Relaxed structures: KLi2As

In KLi2As, one As atom in 16 was replaced by S, Ge or Se. All runs used one cell of 64 atoms, in which the atoms and the lattice relaxed.

KLi2As (R-3m), relaxed in r2SCAN (our DFT code):
{"group": "R-3m", "cell": {"a": 4.427, "c": 16.725}, "sites": [["As", "3b", 0, 0, 0.5], ["K", "3a", 0, 0, 0], ["Li", "6c", 0, 0, 0.1875]]}

KLi2As (R-3m), relaxed in vdW-DF3-opt1 (Quantum ESPRESSO):
{"group": "R-3m", "cell": {"a": 4.399, "c": 16.33}, "sites": [["As", "3b", 0, 0, 0.5], ["K", "3a", 0, 0, 0], ["Li", "6c", 0, 0, 0.1899]]}

KLi2As (R-3m), relaxed in r2SCAN+D3(BJ)-ATM (our DFT code):
{"group": "R-3m", "cell": {"a": 4.397, "c": 16.41}, "sites": [["As", "3b", 0, 0, 0.5], ["K", "3a", 0, 0, 0], ["Li", "6c", 0, 0, 0.1889]]}

S substituting for As in KLi2As (R-3m), 1 in 16, spin-polarized, relaxed in r2SCAN (our DFT code):
{"group": "R-3m", "cell": {"a": 17.64, "c": 16.969}, "sites": [["As", "9d", 0, 0.5, 0.5], ["As", "18g", 0, 0.2472, 0.5], ["As", "18h", 0.0836, 0.1671, 0.1671], ["K", "3a", 0, 0, 0], ["K", "9e", 0, 0.5, 0], ["K", "18f", 0, 0.2487, 0], ["K", "18h", 0.0864, 0.1727, 0.6701], ["Li", "6c", 0, 0, 0.1898], ["Li", "18h", 0.001, 0.5005, 0.1872], ["Li", "18h", 0.0824, 0.1648, 0.4766], ["Li", "18h", 0.0831, 0.1662, 0.8554], ["Li", "36i", 0.0009, 0.2508, 0.187], ["S", "3b", 0, 0, 0.5]]}

S substituting for As in KLi2As (R-3m), 1 in 16, spin-polarized, relaxed in PBEsol (our DFT code):
{"group": "R-3m", "cell": {"a": 17.552, "c": 16.813}, "sites": [["As", "9d", 0, 0.5, 0.5], ["As", "18g", 0, 0.2471, 0.5], ["As", "18h", 0.0836, 0.1672, 0.1676], ["K", "3a", 0, 0, 0], ["K", "9e", 0, 0.5, 0], ["K", "18f", 0, 0.2487, 0], ["K", "18h", 0.0868, 0.1736, 0.6701], ["Li", "6c", 0, 0, 0.1902], ["Li", "18h", 0.0009, 0.5005, 0.1884], ["Li", "18h", 0.0822, 0.1645, 0.4757], ["Li", "18h", 0.0832, 0.1664, 0.856], ["Li", "36i", 0.0009, 0.251, 0.1885], ["S", "3b", 0, 0, 0.5]]}

S substituting for As in KLi2As (R-3m), 1 in 16, spin-polarized, relaxed in r2SCAN+D3(BJ)-ATM (our DFT code):
{"group": "R-3m", "cell": {"a": 17.518, "c": 16.644}, "sites": [["As", "9d", 0, 0.5, 0.5], ["As", "18g", 0, 0.2472, 0.5], ["As", "18h", 0.0836, 0.1671, 0.1672], ["K", "3a", 0, 0, 0], ["K", "9e", 0, 0.5, 0], ["K", "18f", 0, 0.2487, 0], ["K", "18h", 0.0863, 0.1725, 0.6697], ["Li", "6c", 0, 0, 0.1913], ["Li", "18h", 0.0009, 0.5005, 0.1885], ["Li", "18h", 0.0823, 0.1647, 0.4749], ["Li", "18h", 0.0831, 0.1661, 0.8566], ["Li", "36i", 0.0009, 0.2508, 0.1884], ["S", "3b", 0, 0, 0.5]]}

Ge substituting for As in KLi2As (R-3m), 1 in 16, relaxed in r2SCAN (our DFT code):
{"group": "R-3m", "cell": {"a": 17.728, "c": 16.809}, "sites": [["As", "9d", 0, 0.5, 0.5], ["As", "18g", 0, 0.2512, 0.5], ["As", "18h", 0.0833, 0.1666, 0.1648], ["Ge", "3b", 0, 0, 0.5], ["K", "3a", 0, 0, 0], ["K", "9e", 0, 0.5, 0], ["K", "18f", 0, 0.2502, 0], ["K", "18h", 0.0828, 0.1655, 0.6667], ["Li", "6c", 0, 0, 0.1878], ["Li", "18h", 0.0007, 0.5004, 0.8117], ["Li", "18h", 0.0833, 0.1665, 0.8551], ["Li", "18h", 0.0843, 0.1686, 0.4789], ["Li", "36i", 0.0003, 0.2495, 0.8126]]}

Ge substituting for As in KLi2As (R-3m), 1 in 16, relaxed in PBEsol (our DFT code):
{"group": "R-3m", "cell": {"a": 17.637, "c": 16.665}, "sites": [["As", "9d", 0, 0.5, 0.5], ["As", "18g", 0, 0.2512, 0.5], ["As", "18h", 0.0833, 0.1666, 0.1646], ["Ge", "3b", 0, 0, 0.5], ["K", "3a", 0, 0, 0], ["K", "9e", 0, 0.5, 0], ["K", "18f", 0, 0.2502, 0], ["K", "18h", 0.0826, 0.1652, 0.6665], ["Li", "6c", 0, 0, 0.189], ["Li", "18h", 0.0007, 0.5003, 0.8106], ["Li", "18h", 0.0833, 0.1666, 0.8562], ["Li", "18h", 0.0843, 0.1686, 0.4779], ["Li", "36i", 0.0003, 0.2495, 0.8115]]}

Ge substituting for As in KLi2As (R-3m), 1 in 16, relaxed in vdW-DF3-opt1 (Quantum ESPRESSO):
{"group": "R-3m", "cell": {"a": 17.607, "c": 16.41}, "sites": [["As", "9d", 0, 0.5, 0.5], ["As", "18g", 0, 0.2511, 0.5], ["As", "18h", 0.0833, 0.1666, 0.1645], ["Ge", "3b", 0, 0, 0.5], ["K", "3a", 0, 0, 0], ["K", "9e", 0, 0.5, 0], ["K", "18f", 0, 0.2502, 0], ["K", "18h", 0.0828, 0.1656, 0.6666], ["Li", "6c", 0, 0, 0.1905], ["Li", "18h", 0.0005, 0.5003, 0.8094], ["Li", "18h", 0.0833, 0.1666, 0.8575], ["Li", "18h", 0.0841, 0.1682, 0.4767], ["Li", "36i", 0.0003, 0.2495, 0.8103]]}

Ge substituting for As in KLi2As (R-3m), 1 in 16, relaxed in r2SCAN+D3(BJ)-ATM (our DFT code):
{"group": "R-3m", "cell": {"a": 17.607, "c": 16.491}, "sites": [["As", "9d", 0, 0.5, 0.5], ["As", "18g", 0, 0.2511, 0.5], ["As", "18h", 0.0833, 0.1666, 0.1647], ["Ge", "3b", 0, 0, 0.5], ["K", "3a", 0, 0, 0], ["K", "9e", 0, 0.5, 0], ["K", "18f", 0, 0.2502, 0], ["K", "18h", 0.0829, 0.1658, 0.6668], ["Li", "6c", 0, 0, 0.1894], ["Li", "18h", 0.0007, 0.5003, 0.8104], ["Li", "18h", 0.0833, 0.1665, 0.8565], ["Li", "18h", 0.0843, 0.1686, 0.4776], ["Li", "36i", 0.0003, 0.2495, 0.8113]]}

Se substituting for As in KLi2As (R-3m), 1 in 16, spin-polarized, relaxed in r2SCAN (our DFT code):
{"group": "R-3m", "cell": {"a": 17.685, "c": 16.972}, "sites": [["As", "9d", 0, 0.5, 0.5], ["As", "18g", 0, 0.2484, 0.5], ["As", "18h", 0.0834, 0.1668, 0.1673], ["K", "3a", 0, 0, 0], ["K", "9e", 0, 0.5, 0], ["K", "18f", 0, 0.249, 0], ["K", "18h", 0.086, 0.1721, 0.6699], ["Li", "6c", 0, 0, 0.1897], ["Li", "18h", 0.0005, 0.5003, 0.8123], ["Li", "18h", 0.083, 0.1661, 0.8555], ["Li", "18h", 0.0847, 0.1693, 0.4769], ["Li", "36i", 0.0004, 0.2502, 0.1871], ["Se", "3b", 0, 0, 0.5]]}

Se substituting for As in KLi2As (R-3m), 1 in 16, spin-polarized, relaxed in PBEsol (our DFT code):
{"group": "R-3m", "cell": {"a": 17.596, "c": 16.814}, "sites": [["As", "9d", 0, 0.5, 0.5], ["As", "18g", 0, 0.2484, 0.5], ["As", "18h", 0.0834, 0.1668, 0.1678], ["K", "3a", 0, 0, 0], ["K", "9e", 0, 0.5, 0], ["K", "18f", 0, 0.2489, 0], ["K", "18h", 0.0864, 0.1728, 0.6698], ["Li", "6c", 0, 0, 0.1902], ["Li", "18h", 0.0005, 0.5003, 0.811], ["Li", "18h", 0.0832, 0.1663, 0.8561], ["Li", "18h", 0.0845, 0.1691, 0.4758], ["Li", "36i", 0.0004, 0.2505, 0.1886], ["Se", "3b", 0, 0, 0.5]]}

Se substituting for As in KLi2As (R-3m), 1 in 16, spin-polarized, relaxed in r2SCAN+D3(BJ)-ATM (our DFT code):
{"group": "R-3m", "cell": {"a": 17.562, "c": 16.645}, "sites": [["As", "9d", 0, 0.5, 0.5], ["As", "18g", 0, 0.2484, 0.5], ["As", "18h", 0.0834, 0.1668, 0.1674], ["K", "3a", 0, 0, 0], ["K", "9e", 0, 0.5, 0], ["K", "18f", 0, 0.2488, 0], ["K", "18h", 0.086, 0.172, 0.6695], ["Li", "6c", 0, 0, 0.1913], ["Li", "18h", 0.0005, 0.5002, 0.8109], ["Li", "18h", 0.083, 0.1661, 0.8567], ["Li", "18h", 0.0846, 0.1691, 0.4751], ["Li", "36i", 0.0004, 0.2503, 0.1885], ["Se", "3b", 0, 0, 0.5]]}
